Monoclinic Cs2KAu3Br6 from first principles

This crystal was derived from KAuBr2 (R-3m) by replacing 66.7% of the K by Cs in an ordered pattern.

The geometry is from PBEsol (420 eV cutoff) under symmetry constraints. Values from the hybrid HSE06 and the machine-learned potential PET-OMat-S+D3(BJ) follow a separate relaxation.

Computing times, on virtual CPUs of a shared AMD EPYC server
Method | k-points | One run
PBEsol | 4×4×4 | 84 s on 1 CPU
r2SCAN | 4×4×4 | 41 s on 2 CPUs
HSE06 | 2×2×2 | 54 s on 2 CPUs
PET-OMat-S+D3(BJ) | n/a | under 1 s on 1 CPU
One run is the wall time to compute the 12-atom cell from scratch, at fixed geometry with those k-points, plus any analysis of its bands, orbitals and charges, which differs between methods. Semilocal runs correct the energies, forces and stresses of HSE06 for a coarse k-mesh, and a single run's time leaves them out.

The formation energy's elemental references include the Br2 molecule. The HSE06 k-mesh is coarse, which can put its gap about 0.05 eV off.

The crystal is monoclinic (C2/m). Its primitive cell in extended XYZ format, in Å:
12
Lattice="2.8555 -1.6486 -7.2689 -0.0099 -9.8483 -0.0134 -8.5239 -4.9328 0.0134" pbc="T T T"
Cs -0.006 -0.01 0
Cs -2.839 -4.917 0
K -5.689 -9.854 0
Br -2.816 -8.43 -6.011
Br -5.486 -13.054 -6.011
Br -0.166 -3.189 -6.006
Br 0.177 -3.387 -1.263
Br -3.037 -8.302 -1.258
Br -5.707 -12.926 -1.258
Au -2.927 -8.367 -3.634
Au -5.596 -12.99 -3.634
Au 0.005 -3.288 -3.634

Cs has 6 Br at 3.61 to 3.62 Å; K has 6 Br at 3.31 to 3.32 Å.

Property | Method and value
Band gap (eV) | PBEsol gives 3.22, HSE06 gives 4.46
Formation energy (eV/atom) | PBEsol gives −0.988, HSE06 gives −1.125, PET-OMat-S+D3(BJ) gives −1.052
Volume per atom (Å³) | PBEsol gives 50.76, HSE06 gives 53.69, PET-OMat-S+D3(BJ) gives 50.95
Harmonic-mean electron mass (m_e) | PBEsol gives 0.595, HSE06 gives 0.555
Mean electronic permittivity | PBEsol gives 2.46

In PBEsol the gap is nearly direct in this ordered cell; the valence edge is mainly Br p and Au d.

At 0 K, PBEsol finds a vibration that is very soft or unstable.